Relaxed structures: Cr2FeCoO6

In Cr2FeCoO6, a fraction x of the Cr atoms was replaced by Sc. Every composition used one cell of 10 atoms with 2 of these sites, and the atoms and the lattice relaxed.

Sc2FeCoO6 (R3), spin-polarized, relaxed in PBEsol (doubtful):
{"group": "R3", "cell": {"a": 5.12, "c": 13.566}, "sites": [["Co", "3a", 0, 0, 0.8434], ["Fe", "3a", 0, 0, 0.1463], ["O", "9b", 0.0024, 0.709, 0.7567], ["O", "9b", 0.0415, 0.3426, 0.9159], ["Sc", "3a", 0, 0, 0.3566], ["Sc", "3a", 0, 0, 0.636]]}
